Relaxed structures: W3MoS8

A uniaxial stress strained W3MoS8 along [1-100]. Positive strain is tensile. The atoms and the rest of the lattice relaxed, so that the only stress is the imposed one.

W3MoS8 (P-6m2), -0.5% uniaxial strain along [1-100], relaxed in PBE+D3(BJ):
{"group": "Amm2", "cell": {"a": 24.273, "b": 3.156, "c": 5.434}, "sites": [["Mo", "2b", 0.5, 0, 0.0001], ["S", "4c", 0.065, 0, 0.3338], ["S", "4c", 0.1853, 0, 0.9995], ["S", "4c", 0.3153, 0, 0.9995], ["S", "4c", 0.4355, 0, 0.3338], ["W", "2a", 0, 0, 0.0001], ["W", "4c", 0.2503, 0, 0.3332]]}

W3MoS8 (P-6m2), +0.5% uniaxial strain along [1-100], relaxed in PBE+D3(BJ):
{"group": "Amm2", "cell": {"a": 24.241, "b": 3.15, "c": 5.488}, "sites": [["Mo", "2b", 0.5, 0, 0.0001], ["S", "4c", 0.0649, 0, 0.6671], ["S", "4c", 0.1854, 0, 0.9995], ["S", "4c", 0.3152, 0, 0.9995], ["S", "4c", 0.4356, 0, 0.6671], ["W", "2a", 0, 0, 0.0001], ["W", "4c", 0.2503, 0, 0.6666]]}

W3MoS8 (P-6m2), +1% uniaxial strain along [1-100], relaxed in PBE+D3(BJ):
{"group": "Amm2", "cell": {"a": 24.225, "b": 3.147, "c": 5.516}, "sites": [["Mo", "2b", 0.5, 0, 0.0002], ["S", "4c", 0.0648, 0, 0.6676], ["S", "4c", 0.1855, 0, 0.9991], ["S", "4c", 0.3151, 0, 0.9991], ["S", "4c", 0.4356, 0, 0.6676], ["W", "2a", 0, 0, 0.0002], ["W", "4c", 0.2503, 0, 0.6664]]}

W3MoS8 (P-6m2), +1% uniaxial strain along [1-100], relaxed in r2SCAN+rVV10:
{"group": "Amm2", "cell": {"a": 24.918, "b": 3.163, "c": 5.547}, "sites": [["Mo", "2b", 0.5, 0, 0.0006], ["S", "4c", 0.0625, 0, 0.6678], ["S", "4c", 0.1877, 0, 0.9988], ["S", "4c", 0.3128, 0, 0.9988], ["S", "4c", 0.4377, 0, 0.6679], ["W", "2a", 0, 0, 0.0005], ["W", "4c", 0.2503, 0, 0.6661]]}

W3MoS8 (P-6m2), +1% uniaxial strain along [1-100], other dimensions held, relaxed in PBE+D3(BJ):
{"group": "Amm2", "cell": {"a": 24.257, "b": 3.153, "c": 5.516}, "sites": [["Mo", "2b", 0.5, 0, 0.0002], ["S", "4c", 0.0647, 0, 0.6674], ["S", "4c", 0.1856, 0, 0.9992], ["S", "4c", 0.315, 0, 0.9992], ["S", "4c", 0.4357, 0, 0.6674], ["W", "2a", 0, 0, 0.0002], ["W", "4c", 0.2503, 0, 0.6665]]}
